Computed properties of DyHf2Zr (Pmm2)

This crystal was derived from LuHf2Zr (Pmm2; itself made from HfZr by substitution) by replacing Lu by Dy.

Method
PBEsol: plane-wave DFT (VASP), gave the structure
PET-OMat-S: machine-learned potential, relaxed for itself

Computing times, on virtual CPUs of a shared server
Method | k-points | One run
PBEsol (VASP) | 11×7×7 | 5.8 min on 8 CPUs
PET-OMat-S | n/a | under 1 s on 1 CPU
One run is the wall time to compute the 4-atom cell from scratch, at fixed geometry with those k-points, plus any analysis of its bands, orbitals and charges, which differs between methods.

The density of states is a broadened average over interpolated bands, and can be 20% or more from the value at the Fermi level itself. PBEsol: Without U the 4f levels lie too near the Fermi level. The Fermi velocity is from interpolated bands, which at times puts it 10 to 20% too low. The spins were started parallel, and another order may lie lower.

Properties
Property | PBEsol | PET-OMat-S
Formation energy (eV/atom) | 0.071 | 0.083
Spin moment per atom (μB) | 1.20 | n/a
Volume per atom (Å³) | 23.10 | 24.37
Bulk modulus (GPa) | n/a | 79
Density of states at E_F (states/eV per atom) | 2.39 | n/a
Mean Fermi velocity (10⁵ m/s) | 1.0 | n/a

It has no band gap in PBEsol, and the states at the Fermi level are mainly Dy f.

Stability
At 0 K, PET-OMat-S finds no imaginary vibration in a supercell of 64 atoms. In PBEsol it is unstable against its elements.

Structure
The crystal is orthorhombic (Pmm2). Its primitive cell in POSCAR format:
DyHf2Zr
1.0
3.2025 0 0
0 5.1198 0
0 0 5.6354
Zr Dy Hf
1 1 2
Direct
0.5 0 0.498
0 0 0.9948
0 0.5 0.6586
0.5 0.5 0.1819